Relaxed structures: NbMo3S3Se5

One point defect at a time was put into NbMo3S3Se5: S vacancy (next to 3 Mo); Se vacancy (site 5 of 5); Mo vacancy (next to 2 S and 4 Se). The perfect cell has 24 atoms. Its lattice was held, and the atoms relaxed.

NbMo3S3Se5 (Cm), relaxed in r2SCAN+rVV10:
{"group": "Cm", "cell": {"a": 26.128, "b": 3.302, "c": 5.713, "beta": 102.13}, "sites": [["Mo", "2a", 0.1251, 0.5, 0.9567], ["Mo", "2a", 0.3736, 0.5, 0.5415], ["Mo", "2a", 0.3736, 0, 0.049], ["Nb", "2a", 0.1253, 0, 0.4496], ["S", "2a", 0.0656, 0.5, 0.2259], ["S", "2a", 0.1835, 0, 0.8473], ["S", "2a", 0.315, 0.5, 0.1553], ["Se", "2a", 0.0591, 0, 0.7284], ["Se", "2a", 0.1928, 0.5, 0.3474], ["Se", "2a", 0.3088, 0, 0.6502], ["Se", "2a", 0.438, 0, 0.7746], ["Se", "2a", 0.4396, 0.5, 0.2742]]}

A neutral S vacancy (next to 3 Mo) in NbMo3S3Se5 (Cm), 24-atom cell, relaxed in r2SCAN+rVV10:
23
Lattice="-1.2109 3.302 5.5832 1.2109 3.302 -5.5832 -11.9 -1.651 -5.3904" pbc="T T T"
Se -9.623 1.652 -8.787
Nb -8.382 1.652 -6.519
S -10.07 0.001 -5.917
S -10.072 3.301 -5.915
Se -3.743 1.643 -5.712
Se -6.897 3.302 -5.214
Mo -2.34 3.302 -4.399
Mo -8.99 -0.001 -3.771
Mo -8.992 3.302 -3.77
Se -10.834 1.65 -3.205
S -4.187 0 -2.903
S -7.73 1.649 -2.53
S -7.729 4.955 -2.53
Se -1.131 3.302 -2.219
Mo -2.938 1.66 -1.681
Mo -2.938 4.944 -1.681
Nb -9.595 1.65 -0.937
Se -4.954 1.659 -0.129
Se -8.107 3.301 0.363
Se -1.732 1.623 0.54
Se -1.732 4.981 0.54
Mo -3.538 3.302 1.166
Se -2.315 3.302 3.403

A neutral S vacancy (next to 3 Mo) in NbMo3S3Se5 (Cm), 24-atom cell, relaxed in rVV10:
23
Lattice="-1.2369 3.3469 5.6569 1.2371 3.347 -5.6569 -11.9397 -1.6738 -5.4145" pbc="T T T"
Se -9.662 1.675 -8.866
Nb -8.398 1.676 -6.567
S -10.106 0.002 -5.957
S -10.108 3.347 -5.954
Se -3.769 1.664 -5.79
Se -6.887 3.348 -5.237
Mo -2.342 3.346 -4.449
Mo -9.02 0.001 -3.777
Mo -9.021 3.348 -3.776
Se -10.9 1.674 -3.211
S -4.216 -0.002 -2.937
S -7.745 1.672 -2.518
S -7.744 5.023 -2.519
Se -1.106 3.345 -2.238
Mo -2.952 1.684 -1.703
Mo -2.952 5.007 -1.703
Nb -9.637 1.673 -0.912
Se -5.006 1.68 -0.133
Se -8.125 3.347 0.413
Se -1.727 1.646 0.556
Se -1.727 5.045 0.556
Mo -3.566 3.346 1.188
Se -2.318 3.345 3.457

A neutral Se vacancy (site 5 of 5) in NbMo3S3Se5 (Cm), 24-atom cell, relaxed in r2SCAN+rVV10:
23
Lattice="-1.2109 3.302 5.5832 1.2109 3.302 -5.5832 -11.9 -1.651 -5.3904" pbc="T T T"
Se -9.632 1.653 -8.793
Nb -8.386 1.651 -6.523
S -10.081 -0.001 -5.917
S -10.079 3.305 -5.917
Se -3.742 1.678 -5.738
Se -6.906 3.303 -5.224
Mo -2.352 3.301 -4.38
Mo -8.988 -0.002 -3.773
Mo -8.99 3.306 -3.772
Se -10.837 1.651 -3.213
S -4.203 -0.001 -2.851
S -4.192 3.301 -2.885
S -7.734 1.652 -2.534
S -7.733 4.954 -2.532
Mo -2.929 1.677 -1.685
Mo -2.929 4.924 -1.685
Nb -9.595 1.653 -0.941
Se -4.953 1.622 -0.155
Se -8.113 3.303 0.358
Se -1.742 1.658 0.565
Se -1.742 4.944 0.565
Mo -3.559 3.301 1.167
Se -2.301 3.301 3.357

A neutral Se vacancy (site 5 of 5) in NbMo3S3Se5 (Cm), 24-atom cell, relaxed in rVV10:
23
Lattice="-1.2369 3.3469 5.6569 1.2371 3.347 -5.6569 -11.9397 -1.6738 -5.4145" pbc="T T T"
Se -9.678 1.676 -8.872
Nb -8.408 1.675 -6.572
S -10.12 0 -5.956
S -10.12 3.352 -5.957
Se -3.759 1.698 -5.813
Se -6.902 3.349 -5.248
Mo -2.346 3.344 -4.429
Mo -9.021 -0.001 -3.777
Mo -9.024 3.353 -3.778
Se -10.907 1.675 -3.218
S -4.22 -0.003 -2.885
S -4.214 3.344 -2.92
S -7.753 1.676 -2.522
S -7.752 5.022 -2.519
Mo -2.934 1.701 -1.705
Mo -2.934 4.987 -1.705
Nb -9.642 1.676 -0.916
Se -4.996 1.644 -0.156
Se -8.136 3.349 0.407
Se -1.728 1.679 0.581
Se -1.728 5.01 0.582
Mo -3.579 3.344 1.19
Se -2.296 3.344 3.415

A neutral Mo vacancy (next to 2 S and 4 Se) in NbMo3S3Se5 (Cm), 24-atom cell, relaxed in r2SCAN+rVV10:
23
Lattice="-1.2109 3.302 5.5832 1.2109 3.302 -5.5832 -11.9 -1.651 -5.3904" pbc="T T T"
Se -9.614 1.658 -8.83
Nb -8.374 1.636 -6.557
S -10.075 0.002 -5.953
S -10.041 3.303 -5.931
Se -3.799 1.65 -5.574
Se -6.903 3.302 -5.248
Mo -2.375 3.424 -4.406
Mo -8.979 0.001 -3.81
Mo -8.975 3.304 -3.78
Se -10.826 1.646 -3.245
S -4.085 0.049 -2.717
S -4.075 3.239 -2.71
S -7.717 1.644 -2.558
S -7.713 4.962 -2.556
Se -0.933 3.724 -2.291
Mo -3.059 4.952 -1.618
Nb -9.584 1.668 -0.974
Se -5.167 1.649 0.055
Se -1.885 1.651 0.19
Se -8.098 3.304 0.335
Se -1.841 4.953 0.675
Mo -3.584 3.18 1.176
Se -2.148 2.885 3.293

A neutral Mo vacancy (next to 2 S and 4 Se) in NbMo3S3Se5 (Cm), 24-atom cell, relaxed in rVV10:
23
Lattice="-1.2369 3.3469 5.6569 1.2371 3.347 -5.6569 -11.9397 -1.6738 -5.4145" pbc="T T T"
Se -9.659 1.677 -8.901
Nb -8.394 1.666 -6.596
S -10.11 0.002 -5.981
S -10.083 3.348 -5.96
Se -3.818 1.672 -5.661
Se -6.893 3.347 -5.261
Mo -2.366 3.467 -4.467
Mo -9.015 0.001 -3.8
Mo -9.007 3.349 -3.779
Se -10.898 1.672 -3.242
S -4.11 0.054 -2.766
S -4.102 3.278 -2.759
S -7.736 1.668 -2.536
S -7.733 5.028 -2.534
Se -0.919 3.741 -2.312
Mo -3.075 5.018 -1.655
Nb -9.63 1.684 -0.941
Se -5.199 1.671 0.03
Se -1.856 1.673 0.202
Se -8.124 3.35 0.395
Se -1.828 5.02 0.672
Mo -3.601 3.227 1.19
Se -2.161 2.955 3.347
